Relaxed structures: ZnSnP2

Biaxial strain was applied to ZnSnP2 in the (110) plane. Positive strain is tensile. The atoms and the rest of the lattice relaxed, so that the only stress is the imposed one.

ZnSnP2 (I-42d), relaxed in HSE06 (VASP):
{"group": "I-42d", "cell": {"a": 5.666, "c": 11.338}, "sites": [["P", "8d", 0.2326, 0.25, 0.125], ["Sn", "4b", 0, 0, 0.5], ["Zn", "4a", 0, 0, 0]]}

ZnSnP2 (I-42d), relaxed in SG4 (VASP):
{"group": "I-42d", "cell": {"a": 5.611, "c": 11.26}, "sites": [["P", "8d", 0.2261, 0.25, 0.125], ["Sn", "4b", 0, 0, 0.5], ["Zn", "4a", 0, 0, 0]]}

ZnSnP2 (I-42d), relaxed in PBEsol+D3 (SIESTA):
{"group": "I-42d", "cell": {"a": 5.6, "c": 11.273}, "sites": [["P", "8d", 0.2255, 0.75, 0.125], ["Sn", "4b", 0, 0, 0.5], ["Zn", "4a", 0, 0, 0]]}

ZnSnP2 (I-42d), +1% biaxial strain in the (110) plane, relaxed in HSE06 (VASP):
{"group": "Fdd2", "cell": {"a": 7.968, "b": 8.093, "c": 11.453}, "sites": [["P", "16b", 0.0086, 0.2417, 0.1245], ["Sn", "8a", 0, 0, 0.5007], ["Zn", "8a", 0, 0, 0.0004]]}

ZnSnP2 (I-42d), +1% biaxial strain in the (110) plane, relaxed in PBEsol (Quantum ESPRESSO):
{"group": "Fdd2", "cell": {"a": 7.902, "b": 8.028, "c": 11.391}, "sites": [["P", "16b", 0.0121, 0.2382, 0.1244], ["Sn", "8a", 0, 0, 0.5006], ["Zn", "8a", 0, 0, 0.0006]]}

ZnSnP2 (I-42d), +1% biaxial strain in the (110) plane, relaxed in r2SCAN (VASP):
{"group": "Fdd2", "cell": {"a": 7.943, "b": 8.067, "c": 11.434}, "sites": [["P", "16b", 0.0106, 0.2395, 0.1245], ["Sn", "8a", 0, 0, 0.5007], ["Zn", "8a", 0, 0, 0.0003]]}

ZnSnP2 (I-42d), +1% biaxial strain in the (110) plane, relaxed in SG4 (VASP):
{"group": "Fdd2", "cell": {"a": 7.886, "b": 8.015, "c": 11.372}, "sites": [["P", "16b", 0.0119, 0.2384, 0.1244], ["Sn", "8a", 0, 0, 0.5007], ["Zn", "8a", 0, 0, 0.0006]]}

ZnSnP2 (I-42d), +1% biaxial strain in the (110) plane, relaxed in PBEsol+D3 (SIESTA):
{"group": "Fdd2", "cell": {"a": 7.868, "b": 7.998, "c": 11.386}, "sites": [["P", "16b", 0.0123, 0.2381, 0.1243], ["Sn", "8a", 0, 0, 0.5007], ["Zn", "8a", 0, 0, 0.0007]]}

ZnSnP2 (I-42d), +2% biaxial strain in the (110) plane, relaxed in HSE06 (VASP):
{"group": "Fdd2", "cell": {"a": 7.925, "b": 8.173, "c": 11.567}, "sites": [["P", "16b", 0.0085, 0.2421, 0.124], ["Sn", "8a", 0, 0, 0.5013], ["Zn", "8a", 0, 0, 0.0008]]}

ZnSnP2 (I-42d), +2% biaxial strain in the (110) plane, relaxed in PBEsol (Quantum ESPRESSO):
{"group": "Fdd2", "cell": {"a": 7.859, "b": 8.107, "c": 11.504}, "sites": [["P", "16b", 0.0121, 0.2385, 0.1239], ["Sn", "8a", 0, 0, 0.5012], ["Zn", "8a", 0, 0, 0.001]]}

ZnSnP2 (I-42d), +2% biaxial strain in the (110) plane, relaxed in r2SCAN (VASP):
{"group": "Fdd2", "cell": {"a": 7.904, "b": 8.146, "c": 11.547}, "sites": [["P", "16b", 0.0105, 0.2399, 0.124], ["Sn", "8a", 0, 0, 0.5012], ["Zn", "8a", 0, 0, 0.0007]]}

ZnSnP2 (I-42d), +2% biaxial strain in the (110) plane, relaxed in SG4 (VASP):
{"group": "Fdd2", "cell": {"a": 7.842, "b": 8.094, "c": 11.485}, "sites": [["P", "16b", 0.0119, 0.2388, 0.1238], ["Sn", "8a", 0, 0, 0.5012], ["Zn", "8a", 0, 0, 0.0011]]}

ZnSnP2 (I-42d), +2% biaxial strain in the (110) plane, relaxed in PBEsol+D3 (SIESTA):
{"group": "Fdd2", "cell": {"a": 7.825, "b": 8.078, "c": 11.499}, "sites": [["P", "16b", 0.0123, 0.2384, 0.1238], ["Sn", "8a", 0, 0, 0.5013], ["Zn", "8a", 0, 0, 0.0012]]}

ZnSnP2 (I-42d), +3% biaxial strain in the (110) plane, relaxed in HSE06 (VASP):
{"group": "Fdd2", "cell": {"a": 7.887, "b": 8.253, "c": 11.68}, "sites": [["P", "16b", 0.0083, 0.2575, 0.3764], ["Sn", "8a", 0, 0, 0.4982], ["Zn", "8a", 0, 0, 0.999]]}

ZnSnP2 (I-42d), +3% biaxial strain in the (110) plane, relaxed in PBEsol (Quantum ESPRESSO):
{"group": "Fdd2", "cell": {"a": 7.821, "b": 8.187, "c": 11.616}, "sites": [["P", "16b", 0.012, 0.2389, 0.1235], ["Sn", "8a", 0, 0, 0.5017], ["Zn", "8a", 0, 0, 0.0014]]}

ZnSnP2 (I-42d), +3% biaxial strain in the (110) plane, relaxed in r2SCAN (VASP):
{"group": "Fdd2", "cell": {"a": 7.869, "b": 8.226, "c": 11.66}, "sites": [["P", "16b", 0.0104, 0.2597, 0.3764], ["Sn", "8a", 0, 0, 0.4982], ["Zn", "8a", 0, 0, 0.9991]]}

ZnSnP2 (I-42d), +3% biaxial strain in the (110) plane, relaxed in SG4 (VASP):
{"group": "Fdd2", "cell": {"a": 7.801, "b": 8.173, "c": 11.597}, "sites": [["P", "16b", 0.0118, 0.2391, 0.1233], ["Sn", "8a", 0, 0, 0.5018], ["Zn", "8a", 0, 0, 0.0015]]}

ZnSnP2 (I-42d), +3% biaxial strain in the (110) plane, relaxed in PBEsol+D3 (SIESTA):
{"group": "Fdd2", "cell": {"a": 7.787, "b": 8.157, "c": 11.611}, "sites": [["P", "16b", 0.0122, 0.2387, 0.1233], ["Sn", "8a", 0, 0, 0.5018], ["Zn", "8a", 0, 0, 0.0016]]}

ZnSnP2 (I-42d), +3% biaxial strain in the (110) plane, other dimensions held, relaxed in HSE06 (VASP):
{"group": "Fdd2", "cell": {"a": 8.013, "b": 8.253, "c": 11.68}, "sites": [["P", "16b", 0.0077, 0.2572, 0.3759], ["Sn", "8a", 0, 0, 0.4988], ["Zn", "8a", 0, 0, 0.9995]]}

ZnSnP2 (I-42d), +3% biaxial strain in the (110) plane, other dimensions held, relaxed in PBEsol (Quantum ESPRESSO):
{"group": "Fdd2", "cell": {"a": 7.948, "b": 8.187, "c": 11.616}, "sites": [["P", "16b", 0.0114, 0.2391, 0.1241], ["Sn", "8a", 0, 0, 0.5012], ["Zn", "8a", 0, 0, 0.0007]]}

ZnSnP2 (I-42d), +3% biaxial strain in the (110) plane, other dimensions held, relaxed in r2SCAN (VASP):
{"group": "Fdd2", "cell": {"a": 7.987, "b": 8.226, "c": 11.66}, "sites": [["P", "16b", 0.0099, 0.2595, 0.3758], ["Sn", "8a", 0, 0, 0.4988], ["Zn", "8a", 0, 0, 0.9995]]}

ZnSnP2 (I-42d), +3% biaxial strain in the (110) plane, other dimensions held, relaxed in SG4 (VASP):
{"group": "Fdd2", "cell": {"a": 7.935, "b": 8.173, "c": 11.597}, "sites": [["P", "16b", 0.0112, 0.2394, 0.124], ["Sn", "8a", 0, 0, 0.5011], ["Zn", "8a", 0, 0, 0.0009]]}

ZnSnP2 (I-42d), +3% biaxial strain in the (110) plane, other dimensions held, relaxed in PBEsol+D3 (SIESTA):
{"group": "Fdd2", "cell": {"a": 7.919, "b": 8.157, "c": 11.611}, "sites": [["P", "16b", 0.0116, 0.2389, 0.124], ["Sn", "8a", 0, 0, 0.5012], ["Zn", "8a", 0, 0, 0.0008]]}
